Relaxed structures: La2YLuO6

In La2YLuO6, one O atom in 24 (next to 2 La, 2 Lu and 1 Y) was replaced by N, F or Cl. All runs used one cell of 40 atoms, in which the atoms and the lattice relaxed.

N substituting for O (next to 2 La, 2 Lu and 1 Y) in La2YLuO6 (Pm), 1 in 24, spin-polarized, relaxed in PBE:
40
Lattice="-5.917 0 6.5994 6.0101 0 6.6964 -5.9636 7.5866 -0.0485" pbc="T T T"
La -1.48 1.897 1.033
O -3.929 5.689 0.992
La -4.52 3.806 2.332
O -2.056 3.821 2.307
La -4.471 7.576 2.277
N 0.047 1.897 3.477
O -5.798 5.734 3.482
Lu -7.447 7.537 4.406
O 2.225 0.03 4.521
O -3.761 3.807 4.521
Lu -1.483 3.843 4.454
O -9.724 7.573 4.473
O -2.045 1.897 5.347
O -8.072 5.654 5.355
Y -4.439 5.726 5.445
O -2.108 5.726 5.404
Y -4.433 1.897 5.457
Y 1.515 1.897 5.52
O -6.036 7.548 6.345
O -6.049 3.774 6.401
O -0.073 3.832 6.393
O -3.81 1.897 7.631
La -1.383 1.897 7.601
La -7.37 5.677 7.572
O -3.882 5.69 7.64
La -1.407 5.703 7.62
O 2.012 1.897 7.721
La -4.425 3.803 8.925
O -1.887 0.006 8.951
O -1.887 3.787 8.951
La -4.473 7.573 8.979
O -2.01 7.559 8.954
O -5.751 5.646 10.13
O 0.184 1.897 10.246
Lu -1.448 0.041 11.137
O -3.692 3.763 11.121
Lu -1.448 3.752 11.137
O -2.082 1.897 12.1
Y -4.393 5.654 12.092
O -0.039 0.019 13.097
